Relaxed structures: Pb2Sn4S3Se3

The amount of Sb in Pb2Sn4S3Se3 was varied, by putting it in place of one Sn atom (site 2 of 4) in cells of 24 and 12 atoms. In each cell the atoms and the lattice relaxed.

Pb2Sn4S3Se3 (Pm), relaxed in LDA (CP2K):
{"group": "Pm", "cell": {"a": 7.152, "b": 4.128, "c": 10.102, "beta": 90.09}, "sites": [["Pb", "1a", 0.9952, 0, 0.0076], ["Pb", "1b", 0.5021, 0.5, 0.0058], ["S", "1a", 0.3361, 0, 0.165], ["S", "1a", 0.6689, 0, 0.8285], ["S", "1b", 0.8352, 0.5, 0.171], ["Se", "1a", 0.0015, 0, 0.4971], ["Se", "1b", 0.1681, 0.5, 0.8308], ["Se", "1b", 0.5016, 0.5, 0.4945], ["Sn", "1a", 0.3381, 0, 0.6684], ["Sn", "1a", 0.6655, 0, 0.3282], ["Sn", "1b", 0.1629, 0.5, 0.3299], ["Sn", "1b", 0.8249, 0.5, 0.6735]]}

Sb substituting for Sn (site 2 of 4) in Pb2Sn4S3Se3 (Pm), 12.5% Sb, relaxed in PBE (VASP):
24
Lattice="0 8.5595 0 -7.364 4.2798 0.0313 -0.045 -4.2798 10.3647" pbc="T T T"
Pb -0.039 0 0.12
Pb -3.694 2.134 0.085
Pb -0.012 4.28 0.093
Pb -3.694 6.425 0.085
S -2.438 4.28 1.744
S -2.395 8.56 1.679
S -6.133 6.355 1.829
S -6.133 10.764 1.829
Sn -1.236 2.157 3.427
Sn -5.006 4.28 3.412
Sn -1.236 6.403 3.427
Sn -4.994 8.56 3.475
Se -3.678 2.084 5.195
Se -7.377 4.28 5.197
Se -3.678 6.476 5.195
Se -7.357 8.56 5.156
Sb -2.624 0 6.961
Sn -6.127 2.18 6.964
Sn -2.594 4.28 6.971
Sn -6.127 6.379 6.964
S -4.775 0 8.483
Se -1.278 -2.087 8.576
Se -1.278 2.087 8.576
S -4.914 4.28 8.578

Sb substituting for Sn (site 2 of 4) in Pb2Sn4S3Se3 (Pm), 12.5% Sb, relaxed in r2SCAN (VASP):
24
Lattice="0 8.4952 0 -7.3135 4.2476 0.0963 -0.1357 -4.2476 10.4791" pbc="T T T"
Pb -0.013 0 0.075
Pb -3.619 2.117 0.119
Pb -0.018 4.248 0.066
Pb -3.619 6.378 0.119
S -2.319 8.495 1.605
S -2.326 4.248 1.672
S -6.205 6.292 2.03
S -6.205 10.698 2.03
Sn -1.204 2.15 3.425
Sn -1.204 6.345 3.425
Sn -5.09 4.248 3.526
Sn -5.012 8.495 3.598
Se -7.318 8.495 5.184
Se -7.314 4.248 5.259
Se -3.772 2.048 5.392
Se -3.772 6.447 5.392
Sb -2.733 0 7.056
Sn -6.115 2.172 7.075
Sn -2.648 4.248 7.104
Sn -6.115 6.323 7.075
S -4.785 0 8.565
S -4.895 4.248 8.602
Se -1.408 -2.084 8.776
Se -1.408 2.084 8.776

Sb substituting for Sn (site 2 of 4) in Pb2Sn4S3Se3 (Pm), 12.5% Sb, relaxed in LDA (CP2K):
24
Lattice="0 8.3082 0 -7.1395 4.1541 0.0177 -0.0258 -4.1541 10.0718" pbc="T T T"
Pb -3.602 6.238 0.018
Pb -3.602 10.378 0.018
Pb -7.103 4.154 0.076
Pb -7.081 8.308 0.054
S -2.444 4.154 1.749
S -2.381 8.308 1.69
S -5.955 6.188 1.783
S -5.955 10.429 1.783
Sn -4.741 4.154 3.244
Sn -1.19 2.077 3.281
Sn -1.19 6.232 3.281
Sn -4.763 8.308 3.288
Se -3.579 2.047 5.045
Se -0.018 4.154 5.037
Se -3.579 6.262 5.045
Se -0.063 0 5.078
Sb -2.406 0 6.666
Sn -2.415 4.154 6.709
Sn -5.921 2.064 6.77
Sn -5.921 6.244 6.77
Se -1.229 -2.048 8.383
S -4.757 0 8.357
Se -1.229 2.048 8.383
S -4.807 4.154 8.422

Sb substituting for Sn (site 2 of 4) in Pb2Sn4S3Se3 (Pm), 25% Sb, relaxed in PBE (VASP):
12
Lattice="0 4.2468 0 7.2515 0 -0.0614 0.0851 0 -10.6099" pbc="T T T"
Pb 7.315 0 -10.562
Pb 3.687 2.123 -10.595
S 4.99 0 -8.918
S 1.285 2.123 -8.707
Sn 6.09 2.123 -7.207
Sn 2.372 0 -7.115
Se 0.064 0 -5.338
Se 3.718 2.123 -5.269
Sn 1.244 2.123 -3.574
Sb 4.715 0 -3.519
S 2.606 0 -1.956
Se 6.018 2.123 -1.877

Sb substituting for Sn (site 2 of 4) in Pb2Sn4S3Se3 (Pm), 25% Sb, relaxed in LDA (CP2K):
12
Lattice="0 4.063 0 6.9223 0 -0.069 0.0927 0 -10.5717" pbc="T T T"
Pb 0.16 0 -10.556
Pb 3.522 2.031 -10.594
S 4.642 0 -8.782
S 1.222 2.031 -8.719
Sn 2.391 0 -7.194
Sn 5.843 2.031 -7.195
Se 6.933 0 -5.317
Se 3.517 2.031 -5.312
Sb 4.656 0 -3.635
Sn 1.245 2.031 -3.484
Se 5.741 2.031 -1.855
S 2.311 0 -1.774
